Pt2AgZn (P4/mmm)

Pt2AgZn was modelled from Pt2CdZn (P4/mmm) by replacing Cd by Ag.

Method
PBE: plane-wave DFT (our DFT code), gave the structure
PET-OMAD-S: machine-learned potential, relaxed for itself
r2SCAN: meta-GGA DFT (our DFT code), relaxed for itself
LDA: plane-wave DFT (GPAW), relaxed for itself

Computing times, on virtual CPUs of a shared Intel Xeon (Granite Rapids) server
Method | k-points | One run
PBE (our DFT code) | 13×13×5 | 26 s on 1 CPU
LDA (GPAW) | 13×13×5 | not given
r2SCAN (our DFT code) | 13×13×5 | 68 s on 1 CPU
PET-OMAD-S | n/a | under 1 s on 1 CPU
One run is the wall time to compute the 4-atom cell from scratch, at fixed geometry with those k-points, plus any analysis of its bands, orbitals and charges, which differs between methods.

The density of states is a broadened average over interpolated bands, and can be 20% or more from the value at the Fermi level itself. The Fermi velocity is from interpolated bands, which at times puts it 10 to 20% too low.

Structure
Tetragonal, P4/mmm (No. 123), with a = 2.862 Å, c = 7.611 Å
Zn 1a (0, 0, 0)
Ag 1b (0, 0, 1/2)
Pt 2h (1/2, 1/2, 0.227)

Stability
At 0 K, PBE finds no imaginary vibration at the zone centre.

Properties
Property | PBE | PET-OMAD-S | r2SCAN | LDA
Formation energy (eV/atom) | −0.283 | −0.278 | −0.338 | n/a
Volume per atom (Å³) | 15.59 | 14.81 | 15.16 | 14.41
Bulk modulus (GPa) | 163 | 178 | n/a | n/a
Density of states at E_F (states/eV per atom) | 0.34 | n/a | 0.31 | 0.32
Shear modulus (GPa) | 50 | 51 | n/a | n/a
Debye temperature from elasticity (K) | 245 | 246 | n/a | n/a
Highest phonon at Γ (cm⁻¹) | 206 | 219 | 214 | n/a
Mean Fermi velocity (10⁵ m/s) | 9.1 | n/a | 10.0 | 9.4

It has no band gap in PBE.